Trigonal MoReS4 from first principles

The starting structure is that of MoS2 (P6_3/mmc), with 1/2 of the Mo replaced by Re in one ordered arrangement.

Method
We optimised the atoms and lattice with plane-wave PBE+D3(BJ) in GPAW, keeping the symmetry.

Computing times, on virtual CPUs of a shared server
Method | k-points | One run
PBE+D3(BJ) (GPAW) | 12×12×2 | 2 min on 8 CPUs
r2SCAN+rVV10 (VASP) | 12×12×2 | not given
One run is the wall time to compute the 12-atom cell from scratch, at fixed geometry with those k-points, plus any analysis of its bands, orbitals and charges, which differs between methods.

A machine-learned potential finds that this structure, once disturbed, distorts and gains at least 25 meV per atom. The density of states is a broadened average over interpolated bands, and can be 20% or more from the value at the Fermi level itself. The formation energy's elemental references include the S8 molecule.

Structure
The crystal is trigonal (P-3m1). Its primitive cell in extended XYZ format, in Å:
12
Lattice="3.1381 0 0 -1.5691 2.7177 0 0 0 23.8778" pbc="T T T"
S 1.569 0.906 1.357
S 0 1.812 22.521
S 1.569 0.906 4.499
S 0 1.812 19.379
S 1.569 0.906 13.385
S 0 1.812 10.493
S 1.569 0.906 16.527
S 0 1.812 7.351
Mo 1.569 0.906 8.922
Mo 0 1.812 14.955
Re 1.569 0.906 20.926
Re 0 1.812 2.952

Properties
Formation energy (eV/atom): PBE+D3(BJ) gives −0.707
Volume per atom (Å³): PBE+D3(BJ) gives 16.97
Density of states within 0.4 eV of E_F (states/eV per atom): PBE+D3(BJ) gives 0.45

It has no band gap in PBE+D3(BJ), and the states at the Fermi level are mainly Re d. Local-orbital LDA in the program SIESTA disagrees on the formation energy, giving −0.941 eV/atom.